Ge2MoSiO6 (R3)

Ge2MoSiO6 was modelled from Sn2HfSiO6 (R3; itself made from SnHfO3 by substitution) by replacing Hf by Mo, then replacing Sn by Ge. The last r2SCAN+rVV10 run on this cell left a force of 0.12 eV/Å, so it isn't at rest in the electronic state that this run found.

Method
The geometry is from r2SCAN+rVV10 (our DFT code, 500 eV cutoff) under symmetry constraints. Single-point runs followed with PBEsol+SOC (VASP). Values from rVV10 (our DFT code) follow a separate relaxation.

Computing times, on virtual CPUs of a shared AMD EPYC server
Method | k-points | One run
r2SCAN+rVV10 (our DFT code) | 7×7×7 | 3.8 min on 1 CPU
rVV10 (our DFT code) | 7×7×7 | 1.9 min on 1 CPU
PBEsol+SOC (VASP) | 7×7×7 | not given
r2SCAN (VASP) | 7×7×7 | not given
One run is the wall time to compute the 10-atom cell from scratch, at fixed geometry with those k-points, plus any analysis of its bands, orbitals and charges, which differs between methods.

r2SCAN+rVV10 often misses the gap of magnetic compounds like this one. The density of states is a broadened average over interpolated bands, and can be 20% or more from the value at the Fermi level itself. Bulk Ge2MoSiO6 was computed with parallel spins. At its relaxed geometry under rVV10, the lower of two antiparallel starts ends within 15 meV per magnetic atom, so the true order is left open.

Structure
The crystal is trigonal (R3). Its primitive cell in extended XYZ format, in Å:
10
Lattice="-2.4546 4.2514 0 2.4546 4.2514 0 0 -2.8343 -6.3743" pbc="T T T"
O 0.757 1.565 -5.362
O -1.477 2.813 -5.362
O -0.972 1.401 -1.015
O 0.72 4.124 -5.362
O 1.727 2.71 -1.015
O -0.756 4.393 -1.015
Si 0 5.669 -0.005
Ge 0 5.669 -4.368
Ge 0 0 -2.001
Mo 0 0 -6.365

Properties
Property | r2SCAN+rVV10 | rVV10 | PBEsol+SOC
Formation energy (eV/atom) | −1.848 | −1.814 | n/a
Spin moment per atom (μB) | 0.20 | 0.20 | 0.20
Volume per atom (Å³) | 13.30 | 13.72 | n/a
Density of states within 0.4 eV of E_F (states/eV per atom) | 0.25 | 0.32 | 0.32

It has no band gap in r2SCAN+rVV10, and the states at the Fermi level are mainly Mo d and O p. The hybrid HSE06 in our DFT code has no result, as its electronic state failed the program's own checks. The hybrid HSE06 in the program VASP has no result, as it failed a test of convergence.

Stability
At 0 K, r2SCAN+rVV10 finds it unstable, with imaginary vibration at the zone centre (down to 584i cm⁻¹).